Relaxed structures: LaCuOTe

In LaCuOTe, one Te atom in 8 was replaced by Cl or As. All runs used one cell of 32 atoms, in which the atoms and the lattice relaxed.

Cl substituting for Te in LaCuOTe (P4/nmm), 1 in 8, relaxed in r2SCAN:
{"group": "I4mm", "cell": {"a": 8.389, "c": 19.208}, "sites": [["Cl", "2a", 0, 0, 0.3802], ["Cu", "8d", 0, 0.236, 0.9995], ["Cu", "8d", 0, 0.3536, 0.5241], ["La", "2a", 0, 0, 0.1855], ["La", "2a", 0, 0, 0.6875], ["La", "4b", 0, 0.5, 0.1886], ["La", "8c", 0.2474, 0.2474, 0.3096], ["O", "8d", 0, 0.2485, 0.7486], ["O", "8d", 0, 0.2499, 0.2467], ["Te", "2a", 0, 0, 0.9095], ["Te", "4b", 0, 0.5, 0.4038], ["Te", "8c", 0.2499, 0.2499, 0.5846]]}

Cl substituting for Te in LaCuOTe (P4/nmm), 1 in 8, relaxed in PBEsol:
{"group": "I4mm", "cell": {"a": 8.301, "c": 18.849}, "sites": [["Cl", "2a", 0, 0, 0.381], ["Cu", "8d", 0, 0.2343, 0.9989], ["Cu", "8d", 0, 0.3515, 0.5236], ["La", "2a", 0, 0, 0.1847], ["La", "2a", 0, 0, 0.6867], ["La", "4b", 0, 0.5, 0.1881], ["La", "8c", 0.2471, 0.2471, 0.3107], ["O", "8d", 0, 0.2485, 0.7488], ["O", "8d", 0, 0.2498, 0.2469], ["Te", "2a", 0, 0, 0.9072], ["Te", "4b", 0, 0.5, 0.4031], ["Te", "8c", 0.2495, 0.2495, 0.0856]]}
